Relaxed structures: CrSi2

A uniaxial stress strained CrSi2 along [0001]. Positive strain is tensile. The atoms and the rest of the lattice relaxed, so that the only stress is the imposed one.

CrSi2 (P6222), relaxed in vdW-DF-cx (SIESTA):
{"group": "P6_222", "cell": {"a": 4.398, "c": 6.351}, "sites": [["Cr", "3d", 0, 0.5, "1/6"], ["Si", "6j", 0.1663, 0.3325, 0.5]]}

CrSi2 (P6222), +1% uniaxial strain along [0001], relaxed in PBEsol (VASP):
{"group": "P6_222", "cell": {"a": 4.357, "c": 6.379}, "sites": [["Cr", "3d", 0, 0.5, "1/6"], ["Si", "6j", 0.1664, 0.3328, 0.5]]}

CrSi2 (P6222), +2% uniaxial strain along [0001], relaxed in PBEsol (VASP):
{"group": "P6_222", "cell": {"a": 4.348, "c": 6.442}, "sites": [["Cr", "3d", 0, 0.5, "1/6"], ["Si", "6j", 0.1663, 0.3326, 0.5]]}

CrSi2 (P6222), +3% uniaxial strain along [0001], relaxed in PBEsol (VASP):
{"group": "P6_222", "cell": {"a": 4.34, "c": 6.505}, "sites": [["Cr", "3d", 0, 0.5, "1/6"], ["Si", "6j", 0.1662, 0.3324, 0.5]]}

CrSi2 (P6222), +3% uniaxial strain along [0001], relaxed in PBE (GPAW):
{"group": "P6_222", "cell": {"a": 4.385, "c": 6.562}, "sites": [["Cr", "3d", 0, 0.5, "1/6"], ["Si", "6j", 0.166, 0.3319, 0.5]]}

CrSi2 (P6222), +3% uniaxial strain along [0001], relaxed in r2SCAN (VASP):
{"group": "P6_222", "cell": {"a": 4.339, "c": 6.506}, "sites": [["Cr", "3d", 0, 0.5, "1/6"], ["Si", "6j", 0.1659, 0.3319, 0.5]]}

CrSi2 (P6222), +3% uniaxial strain along [0001], relaxed in vdW-DF-cx (SIESTA):
{"group": "P6_222", "cell": {"a": 4.372, "c": 6.542}, "sites": [["Cr", "3d", 0, 0.5, "1/6"], ["Si", "6j", 0.166, 0.3321, 0.5]]}

CrSi2 (P6222), +3% uniaxial strain along [0001], other dimensions held, relaxed in PBEsol (VASP):
{"group": "P6_222", "cell": {"a": 4.367, "c": 6.505}, "sites": [["Cr", "3d", 0, 0.5, "1/6"], ["Si", "6j", 0.1662, 0.3325, 0.5]]}
